Relaxed structures: TaNbAs4

A uniaxial stress strained TaNbAs4 along [001]. Positive strain is tensile. Indices refer to the conventional cell of the ordered crystal (Cm). The atoms and the rest of the lattice relaxed, so that the only stress is the imposed one.

TaNbAs4 (Cm), relaxed in PBEsol (our DFT code):
{"group": "Cm", "cell": {"a": 9.333, "b": 3.367, "c": 7.759, "beta": 119.54}, "sites": [["As", "2a", 0.0164, 0, 0.6686], ["As", "2a", 0.0622, 0.5, 0.3041], ["As", "2a", 0.2516, 0.5, 0.0874], ["As", "2a", 0.2977, 0, 0.724], ["Nb", "2a", 0.3137, 0, 0.3912], ["Ta", "2a", 0.0002, 0, 0.0005]]}

TaNbAs4 (Cm), relaxed in WC (GPAW):
{"group": "Cm", "cell": {"a": 9.355, "b": 3.376, "c": 7.773, "beta": 119.57}, "sites": [["As", "2a", 0.0162, 0, 0.6682], ["As", "2a", 0.0625, 0.5, 0.3045], ["As", "2a", 0.2517, 0.5, 0.0876], ["As", "2a", 0.2975, 0, 0.7238], ["Nb", "2a", 0.3138, 0, 0.3913], ["Ta", "2a", 0.0001, 0, 0.0005]]}

TaNbAs4 (Cm), relaxed in GAM (VASP):
{"group": "Cm", "cell": {"a": 9.407, "b": 3.326, "c": 7.905, "beta": 119.53}, "sites": [["As", "2a", 0.0138, 0, 0.6715], ["As", "2a", 0.0582, 0.5, 0.2988], ["As", "2a", 0.2558, 0.5, 0.0923], ["As", "2a", 0.3, 0, 0.7219], ["Nb", "2a", 0.311, 0, 0.3897], ["Ta", "2a", 0.003, 0, 0.0017]]}

TaNbAs4 (Cm), relaxed in HISS+SOC (our DFT code):
{"group": "Cm", "cell": {"a": 9.293, "b": 3.383, "c": 7.753, "beta": 119.66}, "sites": [["As", "2a", 0.0179, 0, 0.6688], ["As", "2a", 0.0627, 0.5, 0.3023], ["As", "2a", 0.2517, 0.5, 0.0899], ["As", "2a", 0.2959, 0, 0.7233], ["Nb", "2a", 0.3142, 0, 0.3921], ["Ta", "2a", 0.4993, 0.5, 0.9994]]}

TaNbAs4 (Cm), -3% uniaxial strain along [001], relaxed in r2SCAN (our DFT code):
{"group": "Cm", "cell": {"a": 9.358, "b": 3.442, "c": 7.584, "beta": 118.84}, "sites": [["As", "2a", 0.0171, 0, 0.6654], ["As", "2a", 0.0646, 0.5, 0.306], ["As", "2a", 0.2488, 0.5, 0.0848], ["As", "2a", 0.2975, 0, 0.7278], ["Nb", "2a", 0.3146, 0, 0.3913], ["Ta", "2a", 0.4991, 0.5, 0.0005]]}

TaNbAs4 (Cm), -3% uniaxial strain along [001], relaxed in PBEsol (our DFT code):
{"group": "Cm", "cell": {"a": 9.329, "b": 3.392, "c": 7.526, "beta": 118.79}, "sites": [["As", "2a", 0.0164, 0, 0.6652], ["As", "2a", 0.0657, 0.5, 0.31], ["As", "2a", 0.2481, 0.5, 0.0816], ["As", "2a", 0.2977, 0, 0.7272], ["Nb", "2a", 0.3144, 0, 0.3904], ["Ta", "2a", 0.4995, 0.5, 0.0015]]}

TaNbAs4 (Cm), -3% uniaxial strain along [001], relaxed in WC (GPAW):
{"group": "Cm", "cell": {"a": 9.349, "b": 3.403, "c": 7.539, "beta": 118.79}, "sites": [["As", "2a", 0.0162, 0, 0.6648], ["As", "2a", 0.0659, 0.5, 0.3103], ["As", "2a", 0.2482, 0.5, 0.0818], ["As", "2a", 0.2976, 0, 0.7269], ["Nb", "2a", 0.3144, 0, 0.3903], ["Ta", "2a", 0.4994, 0.5, 0.0016]]}

TaNbAs4 (Cm), -3% uniaxial strain along [001], relaxed in GAM (VASP):
{"group": "Cm", "cell": {"a": 9.385, "b": 3.336, "c": 7.668, "beta": 118.62}, "sites": [["As", "2a", 0.0144, 0, 0.6679], ["As", "2a", 0.0605, 0.5, 0.3053], ["As", "2a", 0.2534, 0.5, 0.0861], ["As", "2a", 0.2997, 0, 0.7249], ["Nb", "2a", 0.3107, 0, 0.3889], ["Ta", "2a", 0.0031, 0, 0.0027]]}

TaNbAs4 (Cm), -3% uniaxial strain along [001], relaxed in HISS+SOC (our DFT code):
{"group": "Cm", "cell": {"a": 9.276, "b": 3.397, "c": 7.521, "beta": 118.71}, "sites": [["As", "2a", 0.0174, 0, 0.6658], ["As", "2a", 0.064, 0.5, 0.3069], ["As", "2a", 0.2504, 0.5, 0.0854], ["As", "2a", 0.2964, 0, 0.7261], ["Nb", "2a", 0.3137, 0, 0.3909], ["Ta", "2a", 0.4999, 0.5, 0.0007]]}

TaNbAs4 (Cm), -1.5% uniaxial strain along [001], relaxed in r2SCAN (our DFT code):
{"group": "Cm", "cell": {"a": 9.36, "b": 3.429, "c": 7.701, "beta": 119.23}, "sites": [["As", "2a", 0.0171, 0, 0.667], ["As", "2a", 0.0632, 0.5, 0.3032], ["As", "2a", 0.2503, 0.5, 0.0876], ["As", "2a", 0.2974, 0, 0.7264], ["Nb", "2a", 0.3144, 0, 0.3917], ["Ta", "2a", 0.4993, 0.5, 0.9999]]}

TaNbAs4 (Cm), -1.5% uniaxial strain along [001], relaxed in PBEsol (our DFT code):
{"group": "Cm", "cell": {"a": 9.326, "b": 3.377, "c": 7.643, "beta": 119.12}, "sites": [["As", "2a", 0.0163, 0, 0.667], ["As", "2a", 0.0635, 0.5, 0.3068], ["As", "2a", 0.2504, 0.5, 0.0848], ["As", "2a", 0.2978, 0, 0.7255], ["Nb", "2a", 0.3138, 0, 0.3907], ["Ta", "2a", 0.0001, 0, 0.0011]]}

TaNbAs4 (Cm), -1.5% uniaxial strain along [001], relaxed in WC (GPAW):
{"group": "Cm", "cell": {"a": 9.348, "b": 3.387, "c": 7.656, "beta": 119.14}, "sites": [["As", "2a", 0.0161, 0, 0.6665], ["As", "2a", 0.0637, 0.5, 0.3071], ["As", "2a", 0.2505, 0.5, 0.0851], ["As", "2a", 0.2976, 0, 0.7252], ["Nb", "2a", 0.3139, 0, 0.3908], ["Ta", "2a", 0.5, 0.5, 0.001]]}

TaNbAs4 (Cm), -1.5% uniaxial strain along [001], relaxed in GAM (VASP):
{"group": "Cm", "cell": {"a": 9.393, "b": 3.331, "c": 7.787, "beta": 119.06}, "sites": [["As", "2a", 0.0141, 0, 0.6697], ["As", "2a", 0.0592, 0.5, 0.3019], ["As", "2a", 0.2548, 0.5, 0.0894], ["As", "2a", 0.2999, 0, 0.7233], ["Nb", "2a", 0.3107, 0, 0.3893], ["Ta", "2a", 0.0031, 0, 0.0022]]}

TaNbAs4 (Cm), -1.5% uniaxial strain along [001], relaxed in HISS+SOC (our DFT code):
{"group": "Cm", "cell": {"a": 9.283, "b": 3.394, "c": 7.637, "beta": 119.22}, "sites": [["As", "2a", 0.0177, 0, 0.6672], ["As", "2a", 0.0636, 0.5, 0.3048], ["As", "2a", 0.2508, 0.5, 0.0876], ["As", "2a", 0.2961, 0, 0.7247], ["Nb", "2a", 0.3141, 0, 0.3916], ["Ta", "2a", 0.4994, 0.5, 0.9998]]}

TaNbAs4 (Cm), +1.5% uniaxial strain along [001], relaxed in r2SCAN (our DFT code):
{"group": "Cm", "cell": {"a": 9.381, "b": 3.409, "c": 7.935, "beta": 120.08}, "sites": [["As", "2a", 0.0171, 0, 0.6698], ["As", "2a", 0.0613, 0.5, 0.2983], ["As", "2a", 0.2523, 0.5, 0.0921], ["As", "2a", 0.2973, 0, 0.724], ["Nb", "2a", 0.3145, 0, 0.3926], ["Ta", "2a", 0.4993, 0.5, 0.999]]}

TaNbAs4 (Cm), +1.5% uniaxial strain along [001], relaxed in PBEsol (our DFT code):
{"group": "Cm", "cell": {"a": 9.342, "b": 3.357, "c": 7.876, "beta": 119.97}, "sites": [["As", "2a", 0.0164, 0, 0.6701], ["As", "2a", 0.0613, 0.5, 0.3016], ["As", "2a", 0.2526, 0.5, 0.0897], ["As", "2a", 0.2977, 0, 0.7227], ["Nb", "2a", 0.3138, 0, 0.3916], ["Ta", "2a", 0.0001, 0, 0.0001]]}

TaNbAs4 (Cm), +1.5% uniaxial strain along [001], relaxed in WC (GPAW):
{"group": "Cm", "cell": {"a": 9.366, "b": 3.367, "c": 7.889, "beta": 120.0}, "sites": [["As", "2a", 0.0162, 0, 0.6697], ["As", "2a", 0.0616, 0.5, 0.302], ["As", "2a", 0.2527, 0.5, 0.0899], ["As", "2a", 0.2975, 0, 0.7224], ["Nb", "2a", 0.3139, 0, 0.3917], ["Ta", "2a", 0, 0, 0.0001]]}

TaNbAs4 (Cm), +1.5% uniaxial strain along [001], relaxed in GAM (VASP):
{"group": "Cm", "cell": {"a": 9.423, "b": 3.322, "c": 8.024, "beta": 120.0}, "sites": [["As", "2a", 0.0136, 0, 0.6732], ["As", "2a", 0.0575, 0.5, 0.2958], ["As", "2a", 0.2566, 0.5, 0.095], ["As", "2a", 0.3001, 0, 0.7205], ["Nb", "2a", 0.3113, 0, 0.3899], ["Ta", "2a", 0.0027, 0, 0.0014]]}

TaNbAs4 (Cm), +1.5% uniaxial strain along [001], relaxed in HISS+SOC (our DFT code):
{"group": "Cm", "cell": {"a": 9.305, "b": 3.374, "c": 7.87, "beta": 120.09}, "sites": [["As", "2a", 0.0179, 0, 0.6703], ["As", "2a", 0.062, 0.5, 0.3001], ["As", "2a", 0.2525, 0.5, 0.0921], ["As", "2a", 0.2958, 0, 0.722], ["Nb", "2a", 0.3143, 0, 0.3924], ["Ta", "2a", 0.4992, 0.5, 0.9989]]}

TaNbAs4 (Cm), +3% uniaxial strain along [001], relaxed in r2SCAN (our DFT code):
{"group": "Cm", "cell": {"a": 9.393, "b": 3.401, "c": 8.053, "beta": 120.54}, "sites": [["As", "2a", 0.0171, 0, 0.671], ["As", "2a", 0.0607, 0.5, 0.2961], ["As", "2a", 0.2529, 0.5, 0.0942], ["As", "2a", 0.2973, 0, 0.723], ["Nb", "2a", 0.3146, 0, 0.3929], ["Ta", "2a", 0.4992, 0.5, 0.9987]]}

TaNbAs4 (Cm), +3% uniaxial strain along [001], relaxed in PBEsol (our DFT code):
{"group": "Cm", "cell": {"a": 9.355, "b": 3.349, "c": 7.992, "beta": 120.42}, "sites": [["As", "2a", 0.0164, 0, 0.6715], ["As", "2a", 0.0605, 0.5, 0.2991], ["As", "2a", 0.2535, 0.5, 0.092], ["As", "2a", 0.2975, 0, 0.7214], ["Nb", "2a", 0.314, 0, 0.3921], ["Ta", "2a", 0.4999, 0.5, 0.9996]]}

TaNbAs4 (Cm), +3% uniaxial strain along [001], relaxed in WC (GPAW):
{"group": "Cm", "cell": {"a": 9.375, "b": 3.359, "c": 8.006, "beta": 120.44}, "sites": [["As", "2a", 0.0162, 0, 0.6711], ["As", "2a", 0.0608, 0.5, 0.2996], ["As", "2a", 0.2534, 0.5, 0.0922], ["As", "2a", 0.2974, 0, 0.7212], ["Nb", "2a", 0.314, 0, 0.3921], ["Ta", "2a", 0.4999, 0.5, 0.9996]]}

TaNbAs4 (Cm), +3% uniaxial strain along [001], relaxed in GAM (VASP):
{"group": "Cm", "cell": {"a": 9.439, "b": 3.319, "c": 8.143, "beta": 120.47}, "sites": [["As", "2a", 0.0133, 0, 0.6747], ["As", "2a", 0.0571, 0.5, 0.2932], ["As", "2a", 0.2572, 0.5, 0.0974], ["As", "2a", 0.3002, 0, 0.7192], ["Nb", "2a", 0.3116, 0, 0.3901], ["Ta", "2a", 0.0025, 0, 0.0012]]}

TaNbAs4 (Cm), +3% uniaxial strain along [001], relaxed in HISS+SOC (our DFT code):
{"group": "Cm", "cell": {"a": 9.316, "b": 3.366, "c": 7.986, "beta": 120.52}, "sites": [["As", "2a", 0.018, 0, 0.6717], ["As", "2a", 0.0614, 0.5, 0.298], ["As", "2a", 0.2531, 0.5, 0.094], ["As", "2a", 0.2957, 0, 0.7208], ["Nb", "2a", 0.3145, 0, 0.3927], ["Ta", "2a", 0.4991, 0.5, 0.9986]]}

TaNbAs4 (Cm), +3% uniaxial strain along [001], other dimensions held, relaxed in r2SCAN (our DFT code):
{"group": "Cm", "cell": {"a": 9.438, "b": 3.419, "c": 8.053, "beta": 120.38}, "sites": [["As", "2a", 0.0169, 0, 0.6704], ["As", "2a", 0.0609, 0.5, 0.2959], ["As", "2a", 0.2527, 0.5, 0.0943], ["As", "2a", 0.2976, 0, 0.7237], ["Nb", "2a", 0.3144, 0, 0.3928], ["Ta", "2a", 0.4994, 0.5, 0.9988]]}

TaNbAs4 (Cm), +3% uniaxial strain along [001], other dimensions held, relaxed in PBEsol (our DFT code):
{"group": "Cm", "cell": {"a": 9.402, "b": 3.367, "c": 7.992, "beta": 120.27}, "sites": [["As", "2a", 0.0161, 0, 0.6709], ["As", "2a", 0.0607, 0.5, 0.299], ["As", "2a", 0.2532, 0.5, 0.0921], ["As", "2a", 0.2979, 0, 0.7222], ["Nb", "2a", 0.3137, 0, 0.392], ["Ta", "2a", 0.0002, 0, 0.9997]]}

TaNbAs4 (Cm), +3% uniaxial strain along [001], other dimensions held, relaxed in WC (GPAW):
{"group": "Cm", "cell": {"a": 9.422, "b": 3.377, "c": 8.006, "beta": 120.29}, "sites": [["As", "2a", 0.016, 0, 0.6704], ["As", "2a", 0.061, 0.5, 0.2995], ["As", "2a", 0.2532, 0.5, 0.0922], ["As", "2a", 0.2977, 0, 0.722], ["Nb", "2a", 0.3138, 0, 0.392], ["Ta", "2a", 0.0001, 0, 0.9997]]}

TaNbAs4 (Cm), +3% uniaxial strain along [001], other dimensions held, relaxed in GAM (VASP):
{"group": "Cm", "cell": {"a": 9.478, "b": 3.326, "c": 8.143, "beta": 120.27}, "sites": [["As", "2a", 0.0126, 0, 0.674], ["As", "2a", 0.0571, 0.5, 0.2929], ["As", "2a", 0.2572, 0.5, 0.0976], ["As", "2a", 0.3009, 0, 0.7201], ["Nb", "2a", 0.3111, 0, 0.39], ["Ta", "2a", 0.0029, 0, 0.0012]]}

TaNbAs4 (Cm), +3% uniaxial strain along [001], other dimensions held, relaxed in HISS+SOC (our DFT code):
{"group": "Cm", "cell": {"a": 9.361, "b": 3.384, "c": 7.986, "beta": 120.39}, "sites": [["As", "2a", 0.0178, 0, 0.671], ["As", "2a", 0.0616, 0.5, 0.2978], ["As", "2a", 0.2529, 0.5, 0.0942], ["As", "2a", 0.2959, 0, 0.7215], ["Nb", "2a", 0.3143, 0, 0.3927], ["Ta", "2a", 0.4992, 0.5, 0.9986]]}
